Relaxed structures: Mg4La2PtAg

One point defect at a time was put into Mg4La2PtAg: Mg vacancy (next to 2 Ag, 5 La, 4 Mg and 1 Pt); Ag vacancy; La vacancy (next to 3 Ag and 10 Mg). The perfect cell has 32 atoms. Its lattice was held, and the atoms relaxed.

A neutral Mg vacancy (next to 2 Ag, 5 La, 4 Mg and 1 Pt) in Mg4La2PtAg (Amm2), 32-atom cell, relaxed in r2SCAN:
31
Lattice="0 -8.9212 0 8.3057 -4.4606 0 0 0 10.5208" pbc="T T T"
La 0.014 -4.461 0.012
La 8.24 -4.461 0.045
La 4.095 -8.921 1.297
La 4.116 -4.461 1.276
Mg 6.739 -11.108 2.265
Mg 1.577 -6.745 2.28
Mg 6.739 -6.734 2.265
Mg 1.577 -2.176 2.28
Pt 8.201 -4.461 2.929
Pt 0.052 -4.461 2.993
Ag 4.167 -11.148 3.495
Ag 4.167 -6.695 3.495
Mg 5.92 -8.921 4.306
Mg 2.478 -4.461 4.296
Mg 5.824 -4.461 4.313
La 0.075 -6.774 5.251
La 0.075 -2.147 5.251
La 4.142 -11.129 6.493
La 4.142 -6.713 6.493
Mg 6.764 -8.921 7.47
Mg 1.567 -4.461 7.493
Mg 6.724 -4.461 7.513
Mg 1.548 -8.921 7.642
Pt 0 -6.69 8.25
Pt 0 -2.232 8.25
Ag 4.153 -8.921 8.75
Ag 4.145 -4.461 8.744
Mg 5.821 -11.136 9.547
Mg 5.821 -6.707 9.547
Mg 2.463 -6.691 9.572
Mg 2.463 -2.23 9.572

A neutral Mg vacancy (next to 2 Ag, 5 La, 4 Mg and 1 Pt) in Mg4La2PtAg (Amm2), 32-atom cell, relaxed in PBEsol:
31
Lattice="0 -8.8075 0 8.235 -4.4038 0 0 0 10.4125" pbc="T T T"
La 8.18 -4.404 0.017
La 4.071 -8.808 1.293
La 4.083 -4.404 1.281
Mg 6.667 -10.969 2.216
Mg 1.573 -6.667 2.238
Mg 6.667 -6.646 2.216
Mg 1.573 -2.14 2.238
Pt 8.134 -4.404 2.91
Pt 0.048 -4.404 2.97
Ag 4.122 -10.995 3.473
Ag 4.122 -6.62 3.473
Mg 5.847 -8.808 4.282
Mg 2.466 -4.404 4.272
Mg 5.761 -4.404 4.289
La 0.073 -6.682 5.174
La 0.073 -2.125 5.174
La 4.106 -10.989 6.447
La 4.106 -6.626 6.447
Mg 6.699 -8.808 7.376
Mg 1.563 -4.404 7.396
Mg 6.659 -4.404 7.41
Mg 1.551 -8.808 7.516
Pt 0.003 -6.607 8.166
Pt 0.003 -2.2 8.166
Ag 4.121 -8.808 8.67
Ag 4.111 -4.404 8.665
Mg 5.77 -10.997 9.472
Mg 2.451 -6.606 9.494
Mg 5.77 -6.618 9.472
Mg 2.451 -2.202 9.494
La 0.017 -4.404 10.41

A neutral Ag vacancy in Mg4La2PtAg (Amm2), 32-atom cell, relaxed in r2SCAN:
{"group": "Cmm2", "cell": {"a": 8.921, "b": 16.611, "c": 10.521}, "sites": [["Ag", "2a", 0, 0, 0.8303], ["Ag", "4d", 0.2473, 0.5, 0.3303], ["La", "2a", 0, 0, 0.1177], ["La", "2b", 0, 0.5, 0.1059], ["La", "4c", 0.25, 0.25, 0.5029], ["La", "4d", 0.2436, 0.5, 0.6204], ["La", "4e", 0, 0.2488, 0.0032], ["Mg", "4e", 0, 0.0998, 0.4103], ["Mg", "4e", 0, 0.1548, 0.7146], ["Mg", "4e", 0, 0.3427, 0.7183], ["Mg", "4e", 0, 0.3989, 0.4059], ["Mg", "8f", 0.2485, 0.3442, 0.2154], ["Mg", "8f", 0.2491, 0.3986, 0.9083], ["Pt", "4c", 0.25, 0.25, 0.7857], ["Pt", "4e", 0, 0.2488, 0.2877]]}

A neutral Ag vacancy in Mg4La2PtAg (Amm2), 32-atom cell, relaxed in PBEsol:
{"group": "Cmm2", "cell": {"a": 8.808, "b": 16.47, "c": 10.412}, "sites": [["Ag", "2a", 0, 0, 0.8312], ["Ag", "4d", 0.2476, 0.5, 0.3313], ["La", "2a", 0, 0, 0.1191], ["La", "2b", 0, 0.5, 0.1106], ["La", "4c", 0.25, 0.25, 0.5009], ["La", "4d", 0.2445, 0.5, 0.6216], ["La", "4e", 0, 0.2484, 0.0009], ["Mg", "4e", 0, 0.0996, 0.412], ["Mg", "4e", 0, 0.1543, 0.7122], ["Mg", "4e", 0, 0.3437, 0.7153], ["Mg", "4e", 0, 0.3991, 0.409], ["Mg", "8f", 0.2475, 0.3994, 0.9102], ["Mg", "8f", 0.2484, 0.3447, 0.2128], ["Pt", "4c", 0.25, 0.25, 0.7861], ["Pt", "4e", 0, 0.249, 0.2877]]}

A neutral La vacancy (next to 3 Ag and 10 Mg) in Mg4La2PtAg (Amm2), 32-atom cell, relaxed in r2SCAN:
{"group": "Cmm2", "cell": {"a": 8.921, "b": 16.611, "c": 10.521}, "sites": [["Ag", "2a", 0, 0, 0.8322], ["Ag", "2b", 0, 0.5, 0.8502], ["Ag", "4d", 0.2472, 0.5, 0.3306], ["La", "2a", 0, 0, 0.1184], ["La", "4c", 0.25, 0.25, 0.4992], ["La", "4d", 0.2428, 0.5, 0.6199], ["La", "4e", 0, 0.245, 0.0041], ["Mg", "4e", 0, 0.0992, 0.4086], ["Mg", "4e", 0, 0.1549, 0.7136], ["Mg", "4e", 0, 0.3428, 0.718], ["Mg", "4e", 0, 0.4003, 0.3966], ["Mg", "8f", 0.2466, 0.3993, 0.9114], ["Mg", "8f", 0.2467, 0.3455, 0.2124], ["Pt", "4c", 0.25, 0.25, 0.7852], ["Pt", "4e", 0, 0.2478, 0.2861]]}

A neutral La vacancy (next to 3 Ag and 10 Mg) in Mg4La2PtAg (Amm2), 32-atom cell, relaxed in PBEsol:
{"group": "Cmm2", "cell": {"a": 8.808, "b": 16.47, "c": 10.412}, "sites": [["Ag", "2a", 0, 0, 0.8335], ["Ag", "2b", 0, 0.5, 0.848], ["Ag", "4d", 0.2468, 0.5, 0.3308], ["La", "2a", 0, 0, 0.1207], ["La", "4c", 0.25, 0.25, 0.4976], ["La", "4d", 0.2439, 0.5, 0.6211], ["La", "4e", 0, 0.2445, 0.0016], ["Mg", "4e", 0, 0.0989, 0.4106], ["Mg", "4e", 0, 0.1543, 0.7114], ["Mg", "4e", 0, 0.3436, 0.715], ["Mg", "4e", 0, 0.4002, 0.4003], ["Mg", "8f", 0.245, 0.3462, 0.2102], ["Mg", "8f", 0.246, 0.4, 0.9137], ["Pt", "4c", 0.25, 0.25, 0.7862], ["Pt", "4e", 0, 0.2471, 0.2862]]}
